Relaxed structures: Pt5Se6Te4

In Pt5Se6Te4, one Pt atom in 20 (next to 3 Se and 3 Te) was replaced by Ga, Nb or In. All runs used one cell of 60 atoms, in which the atoms and the lattice relaxed.

Ga substituting for Pt (next to 3 Se and 3 Te) in Pt5Se6Te4 (P-3m1), 1 in 20, relaxed in r2SCAN+D3(BJ):
{"group": "P3m1", "cell": {"a": 7.73, "c": 25.78}, "sites": [["Ga", "1a", 0, 0, 0.8836], ["Pt", "1a", 0, 0, 0.1091], ["Pt", "1a", 0, 0, 0.2983], ["Pt", "1a", 0, 0, 0.4996], ["Pt", "1a", 0, 0, 0.7013], ["Pt", "3d", 0.0001, 0.5, 0.8927], ["Pt", "3d", 0.0001, 0.5, 0.4996], ["Pt", "3d", 0.0006, 0.5003, 0.7008], ["Pt", "3d", 0.5, 0.0001, 0.2983], ["Pt", "3d", 0.5002, 0.0005, 0.1096], ["Se", "1b", "1/3", "2/3", 0.2503], ["Se", "1b", "1/3", "2/3", 0.6531], ["Se", "1b", "1/3", "2/3", 0.8433], ["Se", "1c", "2/3", "1/3", 0.1599], ["Se", "1c", "2/3", "1/3", 0.3458], ["Se", "1c", "2/3", "1/3", 0.7483], ["Se", "3d", "1/6", 0.3333, 0.3457], ["Se", "3d", 0.1668, 0.3336, 0.1588], ["Se", "3d", 0.1671, 0.3342, 0.7492], ["Se", "3d", 0.3331, 0.1665, 0.6538], ["Se", "3d", 0.3336, 0.1668, 0.2504], ["Se", "3d", 0.3442, 0.1721, 0.8404], ["Te", "1b", "1/3", "2/3", 0.0551], ["Te", "1b", "1/3", "2/3", 0.4436], ["Te", "1c", "2/3", "1/3", 0.5556], ["Te", "1c", "2/3", "1/3", 0.9465], ["Te", "3d", 0.1667, 0.3333, 0.5555], ["Te", "3d", 0.1685, 0.337, 0.9485], ["Te", "3d", 0.3334, 0.1667, 0.4437], ["Te", "3d", 0.3343, 0.1671, 0.0552]]}

Ga substituting for Pt (next to 3 Se and 3 Te) in Pt5Se6Te4 (P-3m1), 1 in 20, relaxed in rVV10:
{"group": "P3m1", "cell": {"a": 7.906, "c": 26.147}, "sites": [["Ga", "1a", 0, 0, 0.8824], ["Pt", "1a", 0, 0, 0.1091], ["Pt", "1a", 0, 0, 0.2983], ["Pt", "1a", 0, 0, 0.4997], ["Pt", "1a", 0, 0, 0.7016], ["Pt", "3d", 0, 0.5, 0.4997], ["Pt", "3d", 0.0001, 0.5001, 0.8926], ["Pt", "3d", 0.0007, 0.5004, 0.7009], ["Pt", "3d", 0.5, 0, 0.2984], ["Pt", "3d", 0.5002, 0.0004, 0.1095], ["Se", "1b", "1/3", "2/3", 0.2499], ["Se", "1b", "1/3", "2/3", 0.6528], ["Se", "1b", "1/3", "2/3", 0.8427], ["Se", "1c", "2/3", "1/3", 0.1602], ["Se", "1c", "2/3", "1/3", 0.3462], ["Se", "1c", "2/3", "1/3", 0.7488], ["Se", "3d", "1/6", 0.3333, 0.3461], ["Se", "3d", 0.1669, 0.3339, 0.1592], ["Se", "3d", 0.1672, 0.3344, 0.7498], ["Se", "3d", 0.333, 0.1665, 0.6535], ["Se", "3d", 0.3337, 0.1669, 0.25], ["Se", "3d", 0.346, 0.173, 0.8397], ["Te", "1b", "1/3", "2/3", 0.0545], ["Te", "1b", "1/3", "2/3", 0.4433], ["Te", "1c", "2/3", "1/3", 0.5562], ["Te", "1c", "2/3", "1/3", 0.947], ["Te", "3d", 0.1667, 0.3333, 0.5561], ["Te", "3d", 0.1687, 0.3374, 0.9488], ["Te", "3d", 0.3334, 0.1667, 0.4434], ["Te", "3d", 0.3341, 0.1671, 0.0548]]}

Nb substituting for Pt (next to 3 Se and 3 Te) in Pt5Se6Te4 (P-3m1), 1 in 20, relaxed in r2SCAN+D3(BJ):
{"group": "P3m1", "cell": {"a": 7.722, "c": 26.19}, "sites": [["Nb", "1a", 0, 0, 0.8814], ["Pt", "1a", 0, 0, 0.1126], ["Pt", "1a", 0, 0, 0.299], ["Pt", "1a", 0, 0, 0.4979], ["Pt", "1a", 0, 0, 0.6976], ["Pt", "3d", 0, 0.5, 0.1128], ["Pt", "3d", 0, 0.5, 0.299], ["Pt", "3d", 0.0009, 0.5005, 0.6968], ["Pt", "3d", 0.0026, 0.5013, 0.8949], ["Pt", "3d", 0.5, 0, 0.4979], ["Se", "1b", "1/3", "2/3", 0.2517], ["Se", "1b", "1/3", "2/3", 0.65], ["Se", "1b", "1/3", "2/3", 0.8455], ["Se", "1c", "2/3", "1/3", 0.162], ["Se", "1c", "2/3", "1/3", 0.3458], ["Se", "1c", "2/3", "1/3", 0.7438], ["Se", "3d", 0.1665, 0.333, 0.1617], ["Se", "3d", 0.1667, 0.3335, 0.3458], ["Se", "3d", 0.1677, 0.3355, 0.7446], ["Se", "3d", 0.3326, 0.1663, 0.6505], ["Se", "3d", 0.3331, 0.1666, 0.2518], ["Se", "3d", 0.3431, 0.1716, 0.8416], ["Te", "1b", "1/3", "2/3", 0.0603], ["Te", "1b", "1/3", "2/3", 0.4428], ["Te", "1c", "2/3", "1/3", 0.5532], ["Te", "1c", "2/3", "1/3", 0.9485], ["Te", "3d", 0.1667, 0.3334, 0.5531], ["Te", "3d", 0.1668, 0.3335, 0.9504], ["Te", "3d", 0.3332, 0.1666, 0.059], ["Te", "3d", 0.3333, 0.1667, 0.4428]]}

Nb substituting for Pt (next to 3 Se and 3 Te) in Pt5Se6Te4 (P-3m1), 1 in 20, relaxed in rVV10:
{"group": "P3m1", "cell": {"a": 7.9, "c": 26.399}, "sites": [["Nb", "1a", 0, 0, 0.8805], ["Pt", "1a", 0, 0, 0.1113], ["Pt", "1a", 0, 0, 0.2988], ["Pt", "1a", 0, 0, 0.4984], ["Pt", "1a", 0, 0, 0.6989], ["Pt", "3d", 0.0001, 0.5, 0.2988], ["Pt", "3d", 0.0002, 0.5001, 0.1115], ["Pt", "3d", 0.0009, 0.5005, 0.6981], ["Pt", "3d", 0.0029, 0.5015, 0.8948], ["Pt", "3d", 0.5, 0, 0.4985], ["Se", "1b", "1/3", "2/3", 0.2507], ["Se", "1b", "1/3", "2/3", 0.6507], ["Se", "1b", "1/3", "2/3", 0.8447], ["Se", "1c", "2/3", "1/3", 0.1614], ["Se", "1c", "2/3", "1/3", 0.3463], ["Se", "1c", "2/3", "1/3", 0.7456], ["Se", "3d", 0.1665, 0.333, 0.1613], ["Se", "3d", 0.1668, 0.3335, 0.3462], ["Se", "3d", 0.1678, 0.3356, 0.7465], ["Se", "3d", 0.3325, 0.1663, 0.651], ["Se", "3d", 0.3331, 0.1666, 0.2508], ["Se", "3d", 0.3411, 0.1705, 0.8408], ["Te", "1b", "1/3", "2/3", 0.0584], ["Te", "1b", "1/3", "2/3", 0.4426], ["Te", "1c", "2/3", "1/3", 0.5545], ["Te", "1c", "2/3", "1/3", 0.9487], ["Te", "3d", 0.1655, 0.331, 0.9505], ["Te", "3d", 0.1666, 0.3333, 0.5543], ["Te", "3d", 0.3332, 0.1666, 0.0572], ["Te", "3d", 0.3334, 0.1667, 0.4425]]}

In substituting for Pt (next to 3 Se and 3 Te) in Pt5Se6Te4 (P-3m1), 1 in 20, relaxed in r2SCAN+D3(BJ):
{"group": "P3m1", "cell": {"a": 7.751, "c": 25.809}, "sites": [["In", "1a", 0, 0, 0.8807], ["Pt", "1a", 0, 0, 0.1104], ["Pt", "1a", 0, 0, 0.2987], ["Pt", "1a", 0, 0, 0.4991], ["Pt", "1a", 0, 0, 0.6998], ["Pt", "3d", 0, 0.5, 0.4991], ["Pt", "3d", 0.0009, 0.5004, 0.6989], ["Pt", "3d", 0.5, 0, 0.2987], ["Pt", "3d", 0.5001, 0.0002, 0.8936], ["Pt", "3d", 0.5004, 0.0007, 0.1111], ["Se", "1b", "1/3", "2/3", 0.251], ["Se", "1b", "1/3", "2/3", 0.6512], ["Se", "1b", "1/3", "2/3", 0.8443], ["Se", "1c", "2/3", "1/3", 0.1613], ["Se", "1c", "2/3", "1/3", 0.346], ["Se", "1c", "2/3", "1/3", 0.7458], ["Se", "3d", 0.1667, 0.3334, 0.3458], ["Se", "3d", 0.1668, 0.3337, 0.1599], ["Se", "3d", 0.1673, 0.3347, 0.7473], ["Se", "3d", 0.3329, 0.1665, 0.6524], ["Se", "3d", 0.3337, 0.1668, 0.2511], ["Se", "3d", 0.3607, 0.1803, 0.8389], ["Te", "1b", "1/3", "2/3", 0.0571], ["Te", "1b", "1/3", "2/3", 0.4434], ["Te", "1c", "2/3", "1/3", 0.5548], ["Te", "1c", "2/3", "1/3", 0.9474], ["Te", "3d", 0.1667, 0.3333, 0.5547], ["Te", "3d", 0.1725, 0.345, 0.9509], ["Te", "3d", 0.3334, 0.1667, 0.4435], ["Te", "3d", 0.3344, 0.1672, 0.0569]]}

In substituting for Pt (next to 3 Se and 3 Te) in Pt5Se6Te4 (P-3m1), 1 in 20, relaxed in rVV10:
{"group": "P3m1", "cell": {"a": 7.927, "c": 26.173}, "sites": [["In", "1a", 0, 0, 0.8804], ["Pt", "1a", 0, 0, 0.11], ["Pt", "1a", 0, 0, 0.2985], ["Pt", "1a", 0, 0, 0.4993], ["Pt", "1a", 0, 0, 0.7007], ["Pt", "3d", 0, 0.5, 0.2986], ["Pt", "3d", 0.0011, 0.5005, 0.6995], ["Pt", "3d", 0.5, 0, 0.4993], ["Pt", "3d", 0.5001, 0.0002, 0.8933], ["Pt", "3d", 0.5004, 0.0007, 0.1107], ["Se", "1b", "1/3", "2/3", 0.2503], ["Se", "1b", "1/3", "2/3", 0.6515], ["Se", "1b", "1/3", "2/3", 0.8433], ["Se", "1c", "2/3", "1/3", 0.1614], ["Se", "1c", "2/3", "1/3", 0.3462], ["Se", "1c", "2/3", "1/3", 0.7468], ["Se", "3d", 0.1667, 0.3334, 0.3461], ["Se", "3d", 0.1669, 0.3338, 0.16], ["Se", "3d", 0.1675, 0.335, 0.7485], ["Se", "3d", 0.3328, 0.1664, 0.6527], ["Se", "3d", 0.3338, 0.1669, 0.2505], ["Se", "3d", 0.3608, 0.1804, 0.8382], ["Te", "1b", "1/3", "2/3", 0.0563], ["Te", "1b", "1/3", "2/3", 0.4432], ["Te", "1c", "2/3", "1/3", 0.5556], ["Te", "1c", "2/3", "1/3", 0.9477], ["Te", "3d", "1/6", 0.3333, 0.5554], ["Te", "3d", 0.1727, 0.3453, 0.9508], ["Te", "3d", 0.3334, 0.1667, 0.4433], ["Te", "3d", 0.3343, 0.1672, 0.0561]]}
